In2Te4S (C2/m)

In2Te4S was derived from In2Te5 (C2/m) by replacing 20% of the Te by S in an ordered pattern.

Structure relaxed by HSE06+D3 in the program VASP. Relaxed separately: r2SCAN+D3(BJ) (VASP) and the machine-learned potential PET-MAD-S 1.6+D3(BJ).

Computing times, on virtual CPUs of a shared Intel Xeon server
Method | k-points | One run
HSE06+D3 (VASP) | 4×4×4 | not given
r2SCAN+D3(BJ) (VASP) | 6×6×6 | not given
r2SCAN+D4 (VASP) | 6×6×6 | not given
TASK (GPAW) | 6×6×6 | 4.7 min on 6 CPUs
r2SCAN0 (VASP) | 3×3×3 | not given
PET-MAD-S 1.6+D3(BJ) | n/a | under 1 s on 1 CPU
One run is the wall time to compute the 7-atom cell from scratch, at fixed geometry with those k-points, plus any analysis of its bands, orbitals and charges, which differs between methods. Semilocal runs correct the energies, forces and stresses of HSE06+D3 (VASP) for a coarse k-mesh, and a single run's time leaves them out.

A machine-learned potential finds that this structure, once disturbed, distorts and gains at least 35 meV per atom. Spin-orbit coupling is left out of the properties listed below, though the crystal holds Te. The formation energy's elemental references include the S8 molecule. HSE06+D3 (VASP): In tests on layered crystals, this functional mostly had a layer's own lattice within 1%, but put the layers 2 to 3% too far apart. The HSE06+D3 k-mesh is coarse, which can put its gap about 0.05 eV off.

{"space_group": "C2/m (No. 12)", "abc_angstrom": [13.687, 4.123, 9.764], "angles": [90, 123.65, 90], "sites": [["In", "4i", 0.383, 0, 0.6117], ["S", "2a", 0, 0, 0], ["Te", "4i", 0.1759, 0, 0.6185], ["Te", "4i", 0.4104, 0, 0.0874]]}

Property | HSE06+D3 | r2SCAN+D3(BJ) | PET-MAD-S 1.6+D3(BJ)
Band gap (eV) | 1.16 | 0.81 | n/a
Formation energy (eV/atom) | n/a | −0.215 | −0.234
Volume per atom (Å³) | 32.77 | 32.42 | 31.77
Bulk modulus (GPa) | n/a | n/a | 22
Harmonic-mean electron mass (m_e) | n/a | 0.189 | n/a

In HSE06+D3 the gap is indirect. r2SCAN0 typically makes a semiconductor's gap 0.7 eV too wide. The hybrid r2SCAN0 in the program VASP disagrees on the band gap, giving 1.85 eV. Rev-vdW-DF2 in the program VASP disagrees on the band gap, giving 0.31 eV.

At 0 K, PET-MAD-S 1.6+D3(BJ) finds it unstable, with imaginary vibration at the zone centre (down to 160i cm⁻¹).